Relaxed structures: Zr4Ni4LiAg

The Li and Ag atoms of Zr4Ni4LiAg were arranged in different patterns on the sites that they share. All patterns used one cell of 20 atoms with 4 of these sites, and the atoms and the lattice relaxed.

Zr4Ni4LiAg (P4/m), relaxed in PBEsol (VASP):
{"group": "P4/m", "cell": {"a": 7.106, "c": 3.208}, "sites": [["Ag", "1d", 0.5, 0.5, 0.5], ["Li", "1b", 0, 0, 0.5], ["Ni", "4k", 0.1229, 0.3685, 0.5], ["Zr", "4j", 0.1754, 0.66, 0]]}

Zr4Ni4LiAg (P4/m), relaxed in SOGGA (VASP):
{"group": "P4/m", "cell": {"a": 7.091, "c": 3.201}, "sites": [["Ag", "1d", 0.5, 0.5, 0.5], ["Li", "1b", 0, 0, 0.5], ["Ni", "4k", 0.1232, 0.3693, 0.5], ["Zr", "4j", 0.1756, 0.6604, 0]]}

Zr4Ni4LiAg (P4/mnc), relaxed in PBEsol (VASP):
{"group": "P4/mnc", "cell": {"a": 7.088, "c": 6.417}, "sites": [["Ag", "2b", 0, 0, 0.5], ["Li", "2a", 0, 0, 0], ["Ni", "8h", 0.1258, 0.3728, 0.5], ["Zr", "8g", 0.169, 0.669, 0.25]]}

Zr4Ni4LiAg (P4/mnc), relaxed in SOGGA (VASP):
{"group": "P4/mnc", "cell": {"a": 7.069, "c": 6.407}, "sites": [["Ag", "2b", 0, 0, 0.5], ["Li", "2a", 0, 0, 0], ["Ni", "8h", 0.125, 0.3726, 0.5], ["Zr", "8g", 0.1694, 0.6694, 0.25]]}

Zr4Ni4LiAg (P4/mbm), relaxed in PBEsol (VASP):
{"group": "P4/mbm", "cell": {"a": 7.08, "c": 6.429}, "sites": [["Ag", "2b", 0, 0, 0.5], ["Li", "2a", 0, 0, 0], ["Ni", "4g", 0.1274, 0.3726, 0], ["Ni", "4h", 0.1263, 0.3737, 0.5], ["Zr", "8k", 0.1691, 0.6691, 0.249]]}

Zr4Ni4LiAg (P4/mbm), relaxed in SOGGA (VASP):
{"group": "P4/mbm", "cell": {"a": 7.059, "c": 6.422}, "sites": [["Ag", "2b", 0, 0, 0.5], ["Li", "2a", 0, 0, 0], ["Ni", "4g", 0.127, 0.373, 0], ["Ni", "4h", 0.1261, 0.3739, 0.5], ["Zr", "8k", 0.1695, 0.6695, 0.2491]]}
